Tetragonal Sr3NbZr2O9 from first principles

Sr3NbZr2O9 was built from Sr3NbTi2O9 (P4/mmm; itself made from SrTiO3 by substitution) by replacing Ti by Zr.

How was it computed?
We optimised the atoms and lattice with plane-wave PBE in VASP, keeping the symmetry. For comparison we relaxed it with the machine-learned potential SevenNet-l3i5.

Computing times, on virtual CPUs of a shared server
Method | k-points | One run
PBE (VASP) | 8×8×3 | 2.9 min on 2 CPUs
SevenNet-l3i5 | n/a | under 1 s on 1 CPU
One run is the wall time to compute the 15-atom cell from scratch, at fixed geometry with those k-points, plus any analysis of its bands, orbitals and charges, which differs between methods.

A machine-learned potential finds that this structure, once disturbed, distorts and gains at least 10 meV per atom. The density of states is a broadened average over interpolated bands, and can be 20% or more from the value at the Fermi level itself. The orbitals' densities at the program's own Fermi level add up to more than the PBE density of states. Two such values in three are over 10% too low, and some by half.

What does the calculation predict?
Method | Formation energy (eV/atom) | Volume per atom (Å³) | Density of states within 0.4 eV of E_F (states/eV per atom)
PBE | −3.120 | 14.17 | 0.16
SevenNet-l3i5 | −3.032 | 14.46 | n/a

It has no band gap in PBE, and the states at the Fermi level are mainly Nb d.

What is known of its stability?
At 0 K, SevenNet-l3i5 finds it unstable, with imaginary vibration at the zone centre (down to 64i cm⁻¹).

Where are the atoms?
Tetragonal, P4/mmm (No. 123), with a = 4.135 Å, c = 12.431 Å
O 4i (0, 1/2, 0.1699), 1c (1/2, 1/2, 0), 2e (0, 1/2, 1/2), 2h (1/2, 1/2, 0.3379)
Zr 2h (1/2, 1/2, 0.1685)
Sr 1a (0, 0, 0), 2g (0, 0, 0.3357)
Nb 1d (1/2, 1/2, 1/2)